Tetragonal Pb3HfTiO7 from first principles

Pb3HfTiO7 was modelled from Sr3HfTiO7 (I4mm; itself made from Sr3Ti2O7 by substitution) by replacing Sr by Pb.

How was it computed?
r2SCAN: meta-GGA DFT (VASP), gave the structure
PBE0: hybrid DFT (VASP), at the r2SCAN geometry
PBEsol: plane-wave DFT (Quantum ESPRESSO), relaxed for itself

Computing times, on virtual CPUs of a shared Intel Xeon server
Method | k-points | One run
r2SCAN (VASP) | 6×6×6 | not given
PBEsol (Quantum ESPRESSO) | 6×6×6 | 4.5 min on 8 CPUs
PBE0 (VASP) | 3×3×3 | not given
One run is the wall time to compute the 12-atom cell from scratch, at fixed geometry with those k-points, plus any analysis of its bands, orbitals and charges, which differs between methods.

A machine-learned potential finds that this structure, once disturbed, distorts and gains at least 38 meV per atom. The PBE0 k-mesh misses a band edge, which was reached by a step of 0.40 eV along the r2SCAN bands. Spin-orbit coupling is left out of the properties listed below, though the crystal holds Pb.

What does the calculation predict?
Method | Band gap (eV) | Formation energy (eV/atom) | Volume per atom (Å³) | Harmonic-mean electron mass (m_e)
r2SCAN | 1.74 | −2.407 | 14.31 | 0.830
PBE0 | 3.37 | n/a | n/a | n/a
PBEsol | 1.35 | −2.222 | 14.13 | n/a

In r2SCAN the gap is indirect; the valence edge is mainly O p and Pb s; the conduction edge is mainly Ti d. mBJ in the program VASP has no result, as it failed a test of convergence.

What is known of its stability?
At 0 K, the machine-learned potential MACE-MPA-0 finds it unstable, with imaginary vibration at the zone centre (down to 164i cm⁻¹).

Where are the atoms?
The crystal is tetragonal (I4mm). Its primitive cell in extended XYZ format, in Å:
12
Lattice="-4.0146 0 0 0 -4.0146 0 -2.0073 2.0073 10.6537" pbc="T T T"
O -2.007 0 1.959
O -4.015 0 3.972
O -4.015 0 0.033
O -2.007 0 8.423
O -4.015 -2.007 8.423
O -4.015 -2.007 1.959
O -2.007 -2.007 6.402
Ti -4.015 0 2.116
Pb -2.007 -2.007 4.179
Pb -2.007 -2.007 0.353
Pb -4.015 0 6.777
Hf -2.007 -2.007 8.674